Relaxed structures: Sc3InN4

Biaxial strain was applied to Sc3InN4 in the (001) plane. Positive strain is tensile. Indices refer to the conventional cell of the ordered crystal (C2/m). On the cubic axes of the simpler crystal in which Sc and In aren't told apart, (001) is of the type {311}. The atoms and the rest of the lattice relaxed, so that the only stress is the imposed one.

Sc3InN4 (C2/m), -1% biaxial strain in the (001) plane, relaxed in PBEsol (Quantum ESPRESSO):
{"group": "C2/m", "cell": {"a": 10.447, "b": 3.171, "c": 5.556, "beta": 99.45}, "sites": [["In", "2b", 0, 0.5, 0], ["N", "4i", 0.1271, 0.5, 0.387], ["N", "4i", 0.1309, 0, 0.8694], ["Sc", "2c", 0, 0, 0.5], ["Sc", "4i", 0.25, 0.5, 0.7489]]}

Sc3InN4 (C2/m), +1% biaxial strain in the (001) plane, relaxed in PBEsol (Quantum ESPRESSO):
{"group": "C2/m", "cell": {"a": 10.658, "b": 3.235, "c": 5.496, "beta": 100.1}, "sites": [["In", "2b", 0, 0.5, 0], ["N", "4i", 0.1264, 0.5, 0.3856], ["N", "4i", 0.1318, 0, 0.8685], ["Sc", "2c", 0, 0, 0.5], ["Sc", "4i", 0.2493, 0.5, 0.7491]]}

Sc3InN4 (C2/m), +2% biaxial strain in the (001) plane, relaxed in PBEsol (Quantum ESPRESSO):
{"group": "C2/m", "cell": {"a": 10.763, "b": 3.267, "c": 5.47, "beta": 100.52}, "sites": [["In", "2b", 0, 0.5, 0], ["N", "4i", 0.1259, 0.5, 0.3847], ["N", "4i", 0.1324, 0, 0.8678], ["Sc", "2c", 0, 0, 0.5], ["Sc", "4i", 0.2488, 0.5, 0.7493]]}

Sc3InN4 (C2/m), +2% biaxial strain in the (001) plane, other dimensions held, relaxed in PBEsol (Quantum ESPRESSO):
{"group": "C2/m", "cell": {"a": 10.763, "b": 3.267, "c": 5.528, "beta": 99.94}, "sites": [["In", "2b", 0, 0.5, 0], ["N", "4i", 0.1264, 0.5, 0.3857], ["N", "4i", 0.1318, 0, 0.8685], ["Sc", "2c", 0, 0, 0.5], ["Sc", "4i", 0.2488, 0.5, 0.7488]]}
